Relaxed structures: SrCN2

In SrCN2, one Sr atom in 8 was replaced by Ba or Pb. All runs used one cell of 32 atoms, in which the atoms and the lattice relaxed.

Ba substituting for Sr in SrCN2 (Pnma), 1 in 8, relaxed in HSE06:
32
Lattice="-0.0072 4.0172 5.4336 -0.0072 -4.0172 5.4336 12.5559 0 -0.0164" pbc="T T T"
N 5.297 1.004 1.756
Sr 7.912 1.004 2.049
C 10.936 1.004 2.045
N 2.202 -1.134 2.375
N 10.36 1.004 3.129
Sr 4.683 -1.015 3.338
C 1.539 -1.037 3.403
N 7.275 -1 3.658
N 0.906 -0.935 4.446
N 0.906 2.943 4.446
C 7.819 -1 4.756
Sr 10.876 -0.995 4.772
C 7.819 3.009 4.756
Sr 10.876 3.003 4.772
N 4.264 -3.013 4.965
N 4.103 1.004 4.999
N 8.403 -1 5.835
N 8.403 3.009 5.835
Ba 1.666 -3.013 6.14
C 4.803 -3.013 6.065
Sr 1.609 1.004 6.073
C 4.726 1.004 6.059
N 11.464 -3.013 6.377
N 11.552 1.004 6.397
N 5.315 1.004 7.133
Sr 7.908 1.004 7.487
C 10.986 1.004 7.484
N 2.195 -0.874 7.809
N 10.383 1.004 8.554
C 1.532 -0.971 8.837
Sr 4.676 -0.994 8.771
N 7.268 -1.008 9.092

Ba substituting for Sr in SrCN2 (Pnma), 1 in 8, relaxed in PBEsol:
32
Lattice="-0.0084 3.975 5.4217 -0.0084 -3.975 5.4217 12.3834 0 -0.0195" pbc="T T T"
N 5.221 0.994 1.757
C 10.789 0.994 2.049
Sr 7.812 0.994 2.051
N 2.173 -1.13 2.343
N 10.216 0.994 3.147
Sr 4.61 -1.004 3.319
C 1.516 -1.033 3.387
N 7.176 -0.989 3.639
N 0.888 -0.931 4.445
N 0.888 2.918 4.445
C 7.71 -0.989 4.753
Sr 10.715 -0.985 4.77
C 7.71 2.977 4.753
Sr 10.715 2.973 4.77
N 4.202 -2.981 4.925
N 4.041 0.994 4.957
N 8.286 -0.99 5.848
N 8.286 2.978 5.848
C 4.737 -2.981 6.039
Sr 1.593 0.994 6.043
C 4.659 0.994 6.032
Ba 1.655 -2.981 6.123
N 11.309 -2.981 6.355
N 11.391 0.994 6.372
N 5.242 0.994 7.122
Sr 7.808 0.994 7.478
C 10.834 0.994 7.475
N 2.165 -0.858 7.765
N 10.237 0.994 8.56
Sr 4.602 -0.984 8.74
C 1.507 -0.954 8.809
N 7.167 -0.998 9.061

Ba substituting for Sr in SrCN2 (Pnma), 1 in 8, relaxed in r2SCAN:
32
Lattice="-0.0067 4.009 5.4315 -0.0067 -4.009 5.4315 12.5213 0 -0.0155" pbc="T T T"
N 5.287 1.002 1.745
Sr 7.896 1.002 2.06
C 10.903 1.002 2.065
N 2.206 -1.145 2.356
N 10.323 1.002 3.152
Sr 4.668 -1.013 3.325
C 1.535 -1.042 3.383
N 7.253 -0.998 3.671
N 0.893 -0.932 4.425
N 0.893 2.937 4.425
C 7.797 -0.998 4.773
Sr 10.838 -0.993 4.783
C 7.797 3.002 4.773
Sr 10.838 2.998 4.783
N 4.253 -3.007 4.943
N 4.084 1.002 4.975
N 8.384 -0.998 5.857
N 8.384 3.003 5.857
C 4.795 -3.007 6.047
C 4.713 1.002 6.036
Ba 1.669 -3.007 6.132
Sr 1.61 1.002 6.051
N 11.433 -3.007 6.39
N 11.526 1.002 6.409
N 5.309 1.002 7.112
Sr 7.895 1.002 7.497
C 10.958 1.002 7.5
N 2.2 -0.859 7.787
N 10.35 1.002 8.573
C 1.528 -0.962 8.815
Sr 4.661 -0.991 8.756
N 7.246 -1.006 9.102

Pb substituting for Sr in SrCN2 (Pnma), 1 in 8, relaxed in HSE06:
32
Lattice="-0.0064 3.9796 5.4288 -0.0064 -3.9796 5.4288 12.4813 0 -0.0146" pbc="T T T"
N 5.269 0.995 1.734
C 10.952 0.995 2.036
Sr 7.85 0.995 2.054
N 2.142 -1.158 2.376
N 10.363 0.995 3.106
Sr 4.619 -1.004 3.333
C 1.529 -1.124 3.427
N 7.226 -0.994 3.667
N 0.939 -1.074 4.51
N 0.939 3.064 4.51
C 7.78 -0.998 4.758
Sr 10.834 -1.002 4.767
C 7.78 2.988 4.758
Sr 10.834 2.992 4.767
N 4.145 -2.985 4.981
N 4.087 0.995 4.987
N 8.376 -1.002 5.832
N 8.376 2.992 5.832
Sr 1.618 0.995 6.037
C 4.702 0.995 6.05
Pb 1.538 -2.985 6.063
C 4.719 -2.985 6.064
N 11.49 -2.985 6.363
N 11.489 0.995 6.366
N 5.282 0.995 7.128
Sr 7.859 0.995 7.479
C 10.932 0.995 7.457
N 2.136 -0.832 7.804
N 10.334 0.995 8.529
Sr 4.613 -0.986 8.762
C 1.523 -0.866 8.856
N 7.219 -0.995 9.096

Pb substituting for Sr in SrCN2 (Pnma), 1 in 8, relaxed in PBEsol:
32
Lattice="-0.0043 3.9337 5.405 -0.0043 -3.9337 5.405 12.3378 0 -0.01" pbc="T T T"
N 5.224 0.983 1.729
Sr 7.777 0.983 2.072
C 10.822 0.983 2.055
N 2.131 -1.105 2.303
N 10.23 0.983 3.137
Sr 4.558 -0.99 3.311
C 1.512 -1.075 3.368
N 7.131 -0.985 3.661
N 0.922 -1.031 4.459
N 0.922 2.998 4.459
C 7.689 -0.987 4.763
Sr 10.706 -0.99 4.77
C 7.689 2.954 4.763
Sr 10.706 2.956 4.77
N 4.07 -2.95 4.945
N 4.041 0.983 4.941
N 8.289 -0.989 5.846
N 8.289 2.956 5.846
Pb 1.554 -2.95 6.032
C 4.663 -2.95 6.032
Sr 1.612 0.983 5.992
C 4.653 0.983 6.018
N 11.36 -2.95 6.347
N 11.374 0.983 6.351
N 5.227 0.983 7.111
Sr 7.782 0.983 7.471
C 10.813 0.983 7.451
N 2.126 -0.862 7.708
N 10.21 0.983 8.533
Sr 4.554 -0.976 8.717
C 1.508 -0.892 8.773
N 7.127 -0.982 9.066

Pb substituting for Sr in SrCN2 (Pnma), 1 in 8, relaxed in r2SCAN:
32
Lattice="-0.005 3.9668 5.4229 -0.005 -3.9668 5.4229 12.4452 0 -0.0116" pbc="T T T"
N 5.266 0.992 1.716
Sr 7.841 0.992 2.076
C 10.919 0.992 2.061
N 2.144 -1.133 2.331
N 10.323 0.992 3.134
Sr 4.599 -1 3.318
C 1.524 -1.103 3.387
N 7.194 -0.993 3.688
N 0.931 -1.057 4.471
N 0.931 3.041 4.471
C 7.755 -0.996 4.781
Sr 10.8 -0.999 4.782
C 7.755 2.98 4.781
Sr 10.8 2.982 4.782
N 4.111 -2.975 4.963
N 4.074 0.992 4.96
N 8.36 -0.998 5.855
N 8.36 2.982 5.855
C 4.704 -2.975 6.042
Sr 1.622 0.992 6.008
C 4.692 0.992 6.027
Pb 1.558 -2.975 6.056
N 11.462 -2.975 6.379
N 11.47 0.992 6.383
N 5.274 0.992 7.11
Sr 7.846 0.992 7.492
C 10.906 0.992 7.475
N 2.139 -0.85 7.754
N 10.3 0.992 8.548
Sr 4.594 -0.983 8.741
C 1.519 -0.881 8.81
N 7.189 -0.99 9.111
